Relaxed structures: Hf2MoSi2

Films of Hf2MoSi2 were cut with (100) or (101) faces. Each has the bulk's composition, and bare surfaces. Indices refer to the conventional cell of the ordered crystal (P4/mbm). The in-plane lattice was held at the bulk's, and all atoms relaxed.

The (100) surface of Hf2MoSi2 (P4/mbm), 13.2 Å film, relaxed in r2SCAN (VASP):
20
Lattice="6.651 0 0 0 3.7436 0 0 0 25.2359" pbc="T T F"
Hf 5.29 0 6.639
Si 0.838 1.872 6.649
Mo 3.311 1.872 7.653
Si 5.848 1.872 8.452
Hf 1.211 0 8.719
Hf 4.543 0 9.809
Si 2.511 1.872 10.085
Mo 0.023 1.872 10.948
Si 4.187 1.872 11.806
Hf 2.167 0 12.086
Hf 5.492 0 13.15
Si 0.862 1.872 13.43
Mo 3.349 1.872 14.287
Si 5.836 1.872 15.151
Hf 1.217 0 15.427
Hf 4.536 0 16.517
Si 2.523 1.872 16.784
Mo 6.636 1.872 17.583
Hf 1.965 0 18.597
Si 4.164 1.872 18.587

The (100) surface of Hf2MoSi2 (P4/mbm), 13.2 Å film, relaxed in PBEsol (VASP):
20
Lattice="6.619 0 0 0 3.724 0 0 0 25.2359" pbc="T T F"
Hf 5.239 0 6.661
Si 0.844 1.862 6.661
Mo 3.301 1.862 7.684
Si 5.825 1.862 8.472
Hf 1.21 0 8.727
Hf 4.522 0 9.821
Si 2.492 1.862 10.096
Mo 0.023 1.862 10.958
Si 4.172 1.862 11.814
Hf 2.159 0 12.088
Hf 5.469 0 13.148
Si 0.862 1.862 13.422
Mo 3.332 1.862 14.278
Si 5.801 1.862 15.14
Hf 1.212 0 15.415
Hf 4.519 0 16.509
Si 2.515 1.862 16.764
Mo 6.61 1.862 17.552
Hf 1.929 0 18.575
Si 4.153 1.862 18.575

The (101) surface of Hf2MoSi2 (P4/mbm), 11.4 Å film, relaxed in r2SCAN (VASP):
35
Lattice="6.651 0 0 0 7.6322 0 0 0 23.8683" pbc="T T F"
Si 1.007 1.231 6.605
Hf 4.638 4.803 6.754
Mo 3.387 1.918 7.274
Si 5.912 2.633 7.338
Hf 2.202 6.822 7.729
Si 2.372 4.109 8.009
Hf 5.497 0.008 8.079
Mo 6.618 4.814 8.738
Si 4.123 5.58 9.15
Hf 1.195 2.053 9.251
Hf 4.505 2.925 9.69
Si 0.823 7.01 9.898
Mo 3.329 0.147 10.282
Si 5.812 0.873 10.695
Hf 2.132 4.943 10.877
Hf 5.484 5.849 11.385
Si 2.49 2.312 11.518
Mo 0 3.044 11.934
Si 4.161 3.777 12.35
Hf 1.168 0.24 12.483
Hf 4.519 1.146 12.991
Si 0.839 5.216 13.173
Mo 3.322 5.942 13.587
Si 5.828 6.711 13.97
Hf 2.146 3.164 14.178
Hf 5.456 4.035 14.617
Si 2.528 0.508 14.718
Mo 0.033 1.275 15.131
Hf 1.154 6.081 15.79
Si 4.279 1.98 15.86
Hf 4.449 6.899 16.139
Si 0.739 3.456 16.53
Mo 3.264 4.17 16.594
Hf 2.013 1.286 17.115
Si 5.644 4.858 17.263

The (101) surface of Hf2MoSi2 (P4/mbm), 11.4 Å film, relaxed in PBEsol (VASP):
35
Lattice="6.619 0 0 0 7.5947 0 0 0 23.8683" pbc="T T F"
Si 1.015 1.234 6.636
Hf 4.617 4.794 6.776
Mo 3.376 1.888 7.317
Si 5.879 2.626 7.379
Hf 2.195 6.78 7.744
Si 2.346 4.073 8.004
Hf 5.472 0.005 8.105
Mo 6.584 4.79 8.756
Si 4.102 5.553 9.169
Hf 1.19 2.04 9.272
Hf 4.481 2.91 9.71
Si 0.824 6.97 9.907
Mo 3.312 0.147 10.29
Si 5.779 0.871 10.708
Hf 2.118 4.911 10.876
Hf 5.456 5.825 11.39
Si 2.476 2.293 11.524
Mo 0 3.029 11.934
Si 4.143 3.766 12.344
Hf 1.163 0.234 12.478
Hf 4.501 1.148 12.992
Si 0.84 5.188 13.16
Mo 3.307 5.912 13.578
Si 5.795 6.683 13.962
Hf 2.138 3.149 14.158
Hf 5.429 4.019 14.596
Si 2.517 0.506 14.699
Mo 0.035 1.268 15.112
Hf 1.147 6.053 15.764
Si 4.273 1.985 15.864
Hf 4.424 6.874 16.124
Si 0.74 3.432 16.49
Mo 3.243 4.171 16.552
Hf 2.002 1.264 17.092
Si 5.604 4.825 17.233
